Relaxed structures: TiIrSi

In TiIrSi, one Ti atom in 9 was replaced by Mn or W. All runs used one cell of 27 atoms, in which the atoms and the lattice relaxed.

TiIrSi (P31m), relaxed in r2SCAN (our DFT code):
{"group": "P31m", "cell": {"a": 6.274, "c": 3.809}, "sites": [["Ir", "3c", 0, 0.2526, 0.4992], ["Si", "1a", 0, 0, 0.9992], ["Si", "2b", "1/3", "2/3", 0.5008], ["Ti", "3c", 0, 0.5736, 0.0005]]}

TiIrSi (P31m), relaxed in PBEsol (our DFT code):
{"group": "P31m", "cell": {"a": 6.262, "c": 3.776}, "sites": [["Ir", "3c", 0, 0.2516, 0.4991], ["Si", "1a", 0, 0, 0.999], ["Si", "2b", "1/3", "2/3", 0.501], ["Ti", "3c", 0, 0.5758, 0.0006]]}

TiIrSi (P31m), relaxed in r2SCAN+rVV10 (our DFT code):
{"group": "P31m", "cell": {"a": 6.263, "c": 3.798}, "sites": [["Ir", "3c", 0, 0.2525, 0.5008], ["Si", "1a", 0, 0, 0.0007], ["Si", "2b", "1/3", "2/3", 0.4992], ["Ti", "3c", 0, 0.574, 0.9995]]}

TiIrSi (P31m), relaxed in HSE06 (our DFT code):
{"group": "P31m", "cell": {"a": 6.249, "c": 3.798}, "sites": [["Ir", "3c", 0, 0.2525, 0.5011], ["Si", "1a", 0, 0, 0.0008], ["Si", "2b", "1/3", "2/3", 0.499], ["Ti", "3c", 0, 0.5727, 0.9993]]}

Mn substituting for Ti in TiIrSi (P31m), 1 in 9, spin-polarized, relaxed in r2SCAN (our DFT code):
27
Lattice="3.1441 5.4354 -3.7916 3.1441 -5.4354 -3.7916 -6.2851 0 -3.7889" pbc="T T T"
Ti -1.353 -2.318 -7.582
Si -0.009 0 -7.574
Ti 2.669 0 -7.575
Ti -1.353 2.318 -7.582
Ir -2.346 -4.051 -5.684
Si 0.006 -3.642 -5.687
Si -3.142 -1.793 -5.683
Si 3.147 -1.807 -5.686
Ir 0.798 -1.378 -5.694
Ir -1.585 0 -5.681
Ir 4.704 0 -5.682
Ir 0.798 1.378 -5.694
Si -3.142 1.793 -5.683
Si 3.147 1.807 -5.686
Si 0.006 3.642 -5.687
Ir -2.346 4.051 -5.684
Ti 1.802 -3.125 -3.789
Ti -1.311 -2.326 -3.787
Mn -3.644 0 -3.787
Si 0.015 0 -3.795
Ti 2.672 0 -3.802
Ti -1.311 2.326 -3.787
Ti 1.802 3.125 -3.789
Ir 0.798 -1.382 -1.889
Ir -1.583 0 -1.915
Ir 0.798 1.382 -1.889
Si 0.001 0 -0.006

Mn substituting for Ti in TiIrSi (P31m), 1 in 9, spin-polarized, relaxed in PBEsol (our DFT code):
27
Lattice="3.136 5.4098 -3.7569 3.136 -5.4098 -3.7569 -6.271 0 -3.7561" pbc="T T T"
Ti -1.352 -2.305 -7.516
Si -0.03 0 -7.498
Ti 2.643 0 -7.505
Ti -1.352 2.305 -7.516
Si -0.002 -3.637 -5.654
Si -0.002 3.637 -5.654
Ir -2.347 -4.035 -5.622
Si -3.139 -1.777 -5.623
Si 3.137 -1.802 -5.641
Ir 0.789 -1.373 -5.642
Ir -1.582 0 -5.597
Ir 4.695 0 -5.638
Ir 0.789 1.373 -5.642
Si -3.139 1.777 -5.623
Si 3.137 1.802 -5.641
Ir -2.347 4.035 -5.622
Ti 1.805 -3.128 -3.762
Ti -1.29 -2.295 -3.758
Si -6.242 0 -3.758
Mn -3.657 0 -3.753
Si 0.03 0 -3.757
Ti 2.66 0 -3.776
Ti -1.29 2.295 -3.758
Ti 1.805 3.128 -3.762
Ir 0.799 -1.368 -1.87
Ir -1.574 0 -1.9
Ir 0.799 1.368 -1.87

Mn substituting for Ti in TiIrSi (P31m), 1 in 9, spin-polarized, relaxed in SOGGA11 (VASP):
27
Lattice="3.1673 5.4658 -3.8433 3.1673 -5.4658 -3.8433 -6.3335 0 -3.8423" pbc="T T T"
Ti -1.369 -2.34 -7.692
Si -0.023 0 -7.67
Ti 2.679 0 -7.679
Ti -1.369 2.34 -7.692
Ir -2.37 -4.074 -5.752
Si 0 -3.67 -5.775
Si -3.168 -1.797 -5.761
Si 3.169 -1.82 -5.77
Ir 0.8 -1.388 -5.769
Ir 4.739 0 -5.762
Ir 0.8 1.388 -5.769
Si -3.168 1.797 -5.761
Si 3.169 1.82 -5.77
Si 0 3.67 -5.775
Ir -2.37 4.074 -5.752
Ir -1.597 0 -5.746
Ti 2.691 0 -3.861
Ti 1.818 -3.153 -3.846
Ti -1.314 -2.329 -3.841
Si -6.303 0 -3.844
Mn -3.671 0 -3.839
Si 0.015 0 -3.845
Ti -1.314 2.329 -3.841
Ti 1.818 3.153 -3.846
Ir 0.806 -1.385 -1.918
Ir -1.591 0 -1.933
Ir 0.806 1.385 -1.918

Mn substituting for Ti in TiIrSi (P31m), 1 in 9, spin-polarized, relaxed in r2SCAN+rVV10 (our DFT code):
27
Lattice="3.1382 5.4251 -3.7809 3.1382 -5.4251 -3.7809 -6.2735 0 -3.7784" pbc="T T T"
Ti -1.351 -2.312 -7.56
Si -0.013 0 -7.553
Ti 2.661 0 -7.553
Ti -1.351 2.312 -7.56
Ir -2.342 -4.044 -5.668
Si 0.005 -3.636 -5.672
Si -3.137 -1.79 -5.665
Si 3.141 -1.804 -5.67
Ir 0.796 -1.375 -5.68
Ir -1.582 0 -5.662
Ir 4.696 0 -5.668
Ir 0.796 1.375 -5.68
Si -3.137 1.79 -5.665
Si 3.141 1.804 -5.67
Si 0.005 3.636 -5.672
Ir -2.342 4.044 -5.668
Ti 1.799 -3.121 -3.779
Ti -1.306 -2.319 -3.776
Mn -3.64 0 -3.777
Si 0.017 0 -3.785
Ti 2.667 0 -3.791
Ti -1.306 2.319 -3.776
Ti 1.799 3.121 -3.779
Ir 0.797 -1.379 -1.884
Ir -1.579 0 -1.912
Ir 0.797 1.379 -1.884
Si 0.003 0 -0.006

Mn substituting for Ti in TiIrSi (P31m), 1 in 9, spin-polarized, relaxed in HSE06 (our DFT code):
27
Lattice="3.1347 5.4228 -3.7857 3.1347 -5.4228 -3.7857 -6.2645 0 -3.7816" pbc="T T T"
Ti -1.353 -2.305 -7.567
Si -0.002 0 -7.568
Ti 2.669 0 -7.553
Ti -1.353 2.305 -7.567
Ir -2.338 -4.041 -5.679
Si 0.009 -3.628 -5.655
Si -3.13 -1.793 -5.685
Si 3.139 -1.803 -5.67
Ir 0.797 -1.372 -5.693
Ir -1.574 0 -5.69
Ir 4.692 0 -5.674
Ir 0.797 1.372 -5.693
Si -3.13 1.793 -5.685
Si 3.139 1.803 -5.67
Si 0.009 3.628 -5.655
Ir -2.338 4.041 -5.679
Ti 1.796 -3.113 -3.778
Ti -1.309 -2.332 -3.774
Mn -3.628 0 -3.782
Si 0.009 0 -3.796
Ti 2.664 0 -3.796
Ti -1.309 2.332 -3.774
Ti 1.796 3.113 -3.778
Ir 0.791 -1.38 -1.89
Ir -1.573 0 -1.91
Ir 0.791 1.38 -1.89
Si -0.006 0 -0.009

W substituting for Ti in TiIrSi (P31m), 1 in 9, relaxed in r2SCAN (our DFT code):
27
Lattice="3.2375 5.5227 -3.6404 3.2375 -5.5227 -3.6404 -6.4231 0 -3.5984" pbc="T T T"
Ir 0.808 -1.562 -8.804
Ir 0.808 1.562 -8.804
Si -0.336 0 -7.356
Ti 2.593 0 -7.331
Ti -1.438 -2.417 -7.236
Ti -1.438 2.417 -7.236
Ir 4.791 0 -5.769
Ir 0.877 -1.44 -5.747
Ir 0.877 1.44 -5.747
Si 3.261 -1.868 -5.542
Si 3.261 1.868 -5.542
Si -0.003 -3.656 -5.384
Ir -1.573 0 -5.368
Si -0.003 3.656 -5.384
Si -3.237 -1.731 -5.348
Si -3.237 1.731 -5.348
Si 0.265 0 -3.817
Ti 1.93 -3.159 -3.671
Ti 2.839 0 -3.726
Ti 1.93 3.159 -3.671
Ti -1.264 -2.069 -3.552
Ti -1.264 2.069 -3.552
Si -6.117 0 -3.463
W -3.706 0 -3.426
Ir 0.815 -1.361 -1.881
Ir 0.815 1.361 -1.881
Ir -1.602 0 -1.401

W substituting for Ti in TiIrSi (P31m), 1 in 9, relaxed in PBEsol (our DFT code):
27
Lattice="3.2308 5.5139 -3.6011 3.2308 -5.5139 -3.6011 -6.4184 0 -3.5671" pbc="T T T"
Ir 0.81 -1.552 -8.705
Ir 0.81 1.552 -8.705
Si -0.358 0 -7.289
Ti 2.582 0 -7.256
Ti -1.444 -2.399 -7.166
Ti -1.444 2.399 -7.166
Ir 0.867 -1.432 -5.696
Ir 4.778 0 -5.725
Ir 0.867 1.432 -5.696
Si 3.25 -1.862 -5.486
Si 3.25 1.862 -5.486
Si 0.001 -3.643 -5.327
Si -3.238 -1.735 -5.298
Ir -1.581 0 -5.31
Si -3.238 1.735 -5.298
Si 0.001 3.643 -5.327
Si 0.255 0 -3.773
Ti 2.804 0 -3.682
Ti 1.935 -3.157 -3.632
Ti 1.935 3.157 -3.632
Ti -1.258 -2.065 -3.521
Ti -1.258 2.065 -3.521
Si -6.114 0 -3.423
W -3.701 0 -3.387
Ir 0.809 -1.356 -1.853
Ir 0.809 1.356 -1.853
Ir -1.592 0 -1.407

W substituting for Ti in TiIrSi (P31m), 1 in 9, relaxed in SOGGA11 (VASP):
27
Lattice="3.2629 5.5549 -3.7183 3.2629 -5.5549 -3.7183 -6.4495 0 -3.654" pbc="T T T"
Ir 0.817 -1.583 -8.995
Ir 0.817 1.583 -8.995
Si -0.31 0 -7.509
Ti 2.609 0 -7.461
Ti -1.426 -2.451 -7.369
Ti -1.426 2.451 -7.369
Ir 0.891 -1.455 -5.863
Ir 4.834 0 -5.895
Ir 0.891 1.455 -5.863
Si 3.286 -1.884 -5.637
Si 3.286 1.884 -5.637
Si -0.005 -3.688 -5.491
Ir -1.554 0 -5.476
Si -0.005 3.688 -5.491
Si -3.246 -1.73 -5.441
Si -3.246 1.73 -5.441
Si 0.323 0 -3.926
Ti 2.902 0 -3.8
Ti 1.934 -3.177 -3.739
Ti 1.934 3.177 -3.739
Ti -1.272 -2.056 -3.608
Ti -1.272 2.056 -3.608
Si -6.123 0 -3.52
W -3.695 0 -3.497
Ir 0.814 -1.363 -1.937
Ir 0.814 1.363 -1.937
Ir -1.619 0 -1.389

W substituting for Ti in TiIrSi (P31m), 1 in 9, relaxed in r2SCAN+rVV10 (our DFT code):
27
Lattice="3.2313 5.5136 -3.6257 3.2313 -5.5136 -3.6257 -6.4131 0 -3.5858" pbc="T T T"
Ir 0.805 -1.56 -8.768
Ir 0.805 1.56 -8.768
Si -0.339 0 -7.329
Ti 2.586 0 -7.305
Ti -1.437 -2.409 -7.208
Ti -1.437 2.409 -7.208
Ir 0.874 -1.436 -5.725
Ir 4.783 0 -5.748
Ir 0.874 1.436 -5.725
Si 3.255 -1.865 -5.523
Si 3.255 1.865 -5.523
Si -0.002 -3.647 -5.361
Si -0.002 3.647 -5.361
Si -3.234 -1.727 -5.329
Ir -1.573 0 -5.347
Si -3.234 1.727 -5.329
Si 0.26 0 -3.798
Ti 1.93 -3.154 -3.657
Ti 2.828 0 -3.714
Ti 1.93 3.154 -3.657
Ti -1.263 -2.065 -3.54
Ti -1.263 2.065 -3.54
Si -6.108 0 -3.449
W -3.702 0 -3.41
Ir 0.813 -1.359 -1.871
Ir 0.813 1.359 -1.871
Ir -1.596 0 -1.402

W substituting for Ti in TiIrSi (P31m), 1 in 9, relaxed in HSE06 (our DFT code):
27
Lattice="3.2231 5.5167 -3.6241 3.2231 -5.5167 -3.6241 -6.3926 0 -3.5805" pbc="T T T"
Ir 0.793 -1.589 -8.748
Ir 0.793 1.589 -8.748
Si -0.333 0 -7.32
Ti 2.577 0 -7.305
Ti -1.43 -2.421 -7.204
Ti -1.43 2.421 -7.204
Ir 0.875 -1.445 -5.736
Ir 4.774 0 -5.736
Ir 0.875 1.445 -5.736
Si 3.248 -1.873 -5.532
Si 3.248 1.873 -5.532
Si -0.004 -3.649 -5.35
Si -3.225 -1.707 -5.324
Ir -1.564 0 -5.334
Si -3.225 1.707 -5.324
Si -0.004 3.649 -5.35
Si 0.27 0 -3.809
Ti 1.92 -3.155 -3.656
Ti 2.847 0 -3.742
Ti 1.92 3.155 -3.656
Ti -1.253 -2.057 -3.534
Ti -1.253 2.057 -3.534
Si -6.084 0 -3.434
W -3.704 0 -3.389
Ir 0.813 -1.352 -1.876
Ir 0.813 1.352 -1.876
Ir -1.589 0 -1.365
